Relaxed structures: InSb

Films of InSb with (100) faces were cut to different thicknesses. Each has the bulk's composition, and bare surfaces. The in-plane lattice was held at the bulk's, and all atoms relaxed.

InSb (Imm2), relaxed in PBEsol (VASP):
{"group": "Imm2", "cell": {"a": 5.576, "b": 5.975, "c": 3.207}, "sites": [["In", "2b", 0, 0.5, 0.0781], ["Sb", "2a", 0, 0, 0.171]]}

The (100) surface of InSb (Imm2), 8.4 Å film, relaxed in PBEsol (VASP):
6
Lattice="6.0049 0 0 0 3.2225 0 0 0 18.5902" pbc="T T F"
Sb 3.002 2.261 6.344
In 0 2.1 6.644
Sb 0 0.521 9.295
In 3.002 2.834 9.295
In 0 2.1 11.947
Sb 3.002 2.261 12.247

The (100) surface of InSb (Imm2), 11.2 Å film, relaxed in PBEsol (VASP):
8
Lattice="6.0049 0 0 0 3.2225 0 0 0 21.3852" pbc="T T F"
Sb 3.002 2.012 6.418
In 0 2.015 6.827
In 3.002 0.399 9.073
Sb 0 0.402 9.494
Sb 3.002 2.014 11.891
In 0 2.01 12.312
In 3.002 0.404 14.558
Sb 0 0.401 14.967

The (100) surface of InSb (Imm2), 14.0 Å film, relaxed in PBEsol (VASP):
10
Lattice="6.0049 0 0 0 3.2225 0 0 0 24.1803" pbc="T T F"
Sb 3.002 2.162 6.477
In 0 2.131 6.803
In 3.002 3.186 9.237
Sb 0 0.504 9.432
In 0 2.074 12.09
Sb 3.002 2.088 12.09
Sb 0 0.504 14.749
In 3.002 3.186 14.943
In 0 2.131 17.377
Sb 3.002 2.162 17.703

The (100) surface of InSb (Imm2), 16.8 Å film, relaxed in PBEsol (VASP):
12
Lattice="6.0049 0 0 0 3.2225 0 0 0 26.9754" pbc="T T F"
Sb 3.002 2.016 6.434
In 0 2.018 6.938
In 3.002 0.378 9.109
Sb 0 0.408 9.575
Sb 3.002 2.02 11.977
In 0 2.014 12.302
In 3.002 0.403 14.673
Sb 0 0.409 14.999
Sb 3.002 2.019 17.4
In 0 1.989 17.867
In 3.002 0.407 20.037
Sb 0 0.405 20.541
